Relaxed structures: CoNi3Ge4

In CoNi3Ge4, every Ge atom was replaced by Al, Si or Sn. Each began in the structure of CoNi3Ge4, and the atoms and the lattice relaxed within its symmetry.

CoNi3Ge4 (Pm), relaxed in PBE (SIESTA):
{"group": "Pm", "cell": {"a": 5.439, "b": 3.41, "c": 5.928, "beta": 90.04}, "sites": [["Co", "1b", 0.9948, 0.5, 0.1895], ["Ge", "1a", 0.1841, 0, 0.4142], ["Ge", "1a", 0.6947, 0, 0.087], ["Ge", "1b", 0.3098, 0.5, 0.9192], ["Ge", "1b", 0.8146, 0.5, 0.5788], ["Ni", "1a", 0.0043, 0, 0.8098], ["Ni", "1a", 0.5043, 0, 0.6902], ["Ni", "1b", 0.4935, 0.5, 0.3113]]}

CoNi3Al4 (Pm), relaxed in PBEsol (VASP):
{"group": "Pm", "cell": {"a": 4.939, "b": 3.848, "c": 5.265, "beta": 107.78}, "sites": [["Al", "1a", 0.6918, 0, 0.108], ["Al", "1a", 0.8934, 0, 0.6493], ["Al", "1b", 0.1096, 0.5, 0.3537], ["Al", "1b", 0.3036, 0.5, 0.8882], ["Co", "1b", 0.798, 0.5, 0.8933], ["Ni", "1a", 0.1962, 0, 0.1102], ["Ni", "1a", 0.3965, 0, 0.6289], ["Ni", "1b", 0.6108, 0.5, 0.3685]]}

CoNi3Al4 (Pm), relaxed in PBE (SIESTA):
{"group": "Pm", "cell": {"a": 5.001, "b": 3.89, "c": 5.326, "beta": 107.86}, "sites": [["Al", "1a", 0.6923, 0, 0.1087], ["Al", "1a", 0.8945, 0, 0.648], ["Al", "1b", 0.1088, 0.5, 0.3549], ["Al", "1b", 0.3028, 0.5, 0.8876], ["Co", "1b", 0.7976, 0.5, 0.8939], ["Ni", "1a", 0.1967, 0, 0.1098], ["Ni", "1a", 0.3962, 0, 0.629], ["Ni", "1b", 0.6111, 0.5, 0.368]]}

CoNi3Si4 (Pm), relaxed in PBE (SIESTA):
{"group": "Pm", "cell": {"a": 5.272, "b": 3.206, "c": 5.775, "beta": 90.16}, "sites": [["Co", "1b", 0.9935, 0.5, 0.1903], ["Ni", "1a", 0.0065, 0, 0.8087], ["Ni", "1a", 0.5051, 0, 0.6906], ["Ni", "1b", 0.492, 0.5, 0.3115], ["Si", "1a", 0.1754, 0, 0.4225], ["Si", "1a", 0.6875, 0, 0.0778], ["Si", "1b", 0.3172, 0.5, 0.9289], ["Si", "1b", 0.8227, 0.5, 0.5698]]}

CoNi3Sn4 (P2/m), relaxed in PBE (SIESTA):
{"group": "P2/m", "cell": {"a": 5.107, "b": 3.993, "c": 6.937, "beta": 90.02}, "sites": [["Co", "1b", 0, 0.5, 0], ["Ni", "1c", 0, 0, 0.5], ["Ni", "1e", 0.5, 0.5, 0], ["Ni", "1g", 0.5, 0, 0.5], ["Sn", "2m", 0.2459, 0, 0.1649], ["Sn", "2n", 0.2486, 0.5, 0.6696]]}

CoNi3Si4 (Pm), held on the lattice of CoNi3Ge4, relaxed in PBEsol (VASP):
{"group": "Pm", "cell": {"a": 5.316, "b": 3.37, "c": 5.803, "beta": 90.07}, "sites": [["Co", "1b", 0.9956, 0.5, 0.1938], ["Ni", "1a", 0.004, 0, 0.8062], ["Ni", "1a", 0.5024, 0, 0.6944], ["Ni", "1b", 0.4944, 0.5, 0.307], ["Si", "1a", 0.179, 0, 0.4168], ["Si", "1a", 0.6945, 0, 0.0844], ["Si", "1b", 0.3112, 0.5, 0.9237], ["Si", "1b", 0.8189, 0.5, 0.5737]]}

CoNi3Si4 (Pm), held on the lattice of CoNi3Ge4, relaxed in PBE (SIESTA):
{"group": "Pm", "cell": {"a": 5.438, "b": 3.41, "c": 5.929, "beta": 90.04}, "sites": [["Co", "1b", 0.9966, 0.5, 0.1943], ["Ni", "1a", 0.0027, 0, 0.8053], ["Ni", "1a", 0.501, 0, 0.6951], ["Ni", "1b", 0.4958, 0.5, 0.3067], ["Si", "1a", 0.1772, 0, 0.4188], ["Si", "1a", 0.6927, 0, 0.0819], ["Si", "1b", 0.3131, 0.5, 0.9261], ["Si", "1b", 0.8209, 0.5, 0.5716]]}
